Relaxed structures: NaCu4S4

The amount of Cl in NaCu4S4 was varied, by putting it in place of one S atom (next to 3 Cu and 1 S) in cells of 36 and 9 atoms. In each cell the atoms and the lattice relaxed.

NaCu4S4 (P-3m1), relaxed in LDA (GPAW):
{"group": "P-3m1", "cell": {"a": 3.727, "c": 11.834}, "sites": [["Cu", "2d", "1/3", "2/3", 0.1495], ["Cu", "2d", "1/3", "2/3", 0.6904], ["Na", "1b", 0, 0, 0.5], ["S", "2c", 0, 0, 0.0887], ["S", "2d", "1/3", "2/3", 0.3424]]}

Cl substituting for S (next to 3 Cu and 1 S) in NaCu4S4 (P-3m1), 6.25% Cl, relaxed in r2SCAN (VASP):
{"group": "P3m1", "cell": {"a": 7.59, "c": 12.223}, "sites": [["Cl", "1a", 0, 0, 0.8831], ["Cu", "1b", "1/3", "2/3", 0.3206], ["Cu", "1b", "1/3", "2/3", 0.8522], ["Cu", "1c", "2/3", "1/3", 0.1454], ["Cu", "1c", "2/3", "1/3", 0.6893], ["Cu", "3d", 0.1664, 0.3328, 0.6826], ["Cu", "3d", 0.1669, 0.3339, 0.1524], ["Cu", "3d", 0.3287, 0.1644, 0.3085], ["Cu", "3d", 0.3596, 0.1798, 0.8459], ["Na", "1a", 0, 0, 0.4984], ["Na", "3d", 0.5026, 0.0052, 0.4999], ["S", "1a", 0, 0, 0.1236], ["S", "1b", "1/3", "2/3", 0.6626], ["S", "1c", "2/3", "1/3", 0.3357], ["S", "3d", 0.0012, 0.5006, 0.0878], ["S", "3d", 0.0018, 0.5009, 0.9156], ["S", "3d", 0.1683, 0.3366, 0.3485], ["S", "3d", 0.3346, 0.1673, 0.6553]]}

Cl substituting for S (next to 3 Cu and 1 S) in NaCu4S4 (P-3m1), 6.25% Cl, relaxed in PBEsol (VASP):
{"group": "P3m1", "cell": {"a": 7.525, "c": 12.15}, "sites": [["Cl", "1a", 0, 0, 0.8888], ["Cu", "1b", "1/3", "2/3", 0.3138], ["Cu", "1b", "1/3", "2/3", 0.8512], ["Cu", "1c", "2/3", "1/3", 0.1464], ["Cu", "1c", "2/3", "1/3", 0.6932], ["Cu", "3d", 0.1666, 0.3332, 0.6876], ["Cu", "3d", 0.1682, 0.3365, 0.1537], ["Cu", "3d", 0.3283, 0.1641, 0.3019], ["Cu", "3d", 0.357, 0.1785, 0.8461], ["Na", "1a", 0, 0, 0.4994], ["Na", "3d", 0.5024, 0.0047, 0.4994], ["S", "1a", 0, 0, 0.1227], ["S", "1b", "1/3", "2/3", 0.6624], ["S", "1c", "2/3", "1/3", 0.335], ["S", "3d", 0.0013, 0.5006, 0.0883], ["S", "3d", 0.0019, 0.501, 0.9146], ["S", "3d", 0.1681, 0.3361, 0.3472], ["S", "3d", 0.334, 0.167, 0.657]]}

Cl substituting for S (next to 3 Cu and 1 S) in NaCu4S4 (P-3m1), 25% Cl, relaxed in r2SCAN (VASP):
9
Lattice="3.7174 0 0 -1.8587 3.2194 0 0 0 13.9935" pbc="T T T"
S 0 0 1.999
Cu 0 2.146 2.661
Cu 1.859 1.073 4.392
S 0 2.146 5.142
Na 0 0 6.994
S 1.859 1.073 8.949
Cu 0 2.146 9.418
Cu 1.859 1.073 11.233
Cl 0 0 12.183

Cl substituting for S (next to 3 Cu and 1 S) in NaCu4S4 (P-3m1), 25% Cl, relaxed in PBEsol (VASP):
9
Lattice="3.6777 0 0 -1.8388 3.185 0 0 0 13.9535" pbc="T T T"
S 0 0 1.974
Cu 0 2.123 2.688
Cu 1.839 1.062 4.287
S 0 2.123 5.1
Na 0 0 6.972
S 1.839 1.062 8.939
Cu 0 2.123 9.461
Cu 1.839 1.062 11.206
Cl 0 0 12.163

Cl substituting for S (next to 3 Cu and 1 S) in NaCu4S4 (P-3m1), 25% Cl, relaxed in LDA (GPAW):
9
Lattice="3.652 0 0 -1.826 3.1627 0 0 0 13.3258" pbc="T T T"
S 0 0 1.768
Cu 0 2.108 2.468
Cu 1.826 1.054 4.051
S 0 2.108 4.838
Na 0 0 6.658
S 1.826 1.054 8.559
Cu 0 2.108 9.077
Cu 1.826 1.054 10.806
Cl 0 0 11.742
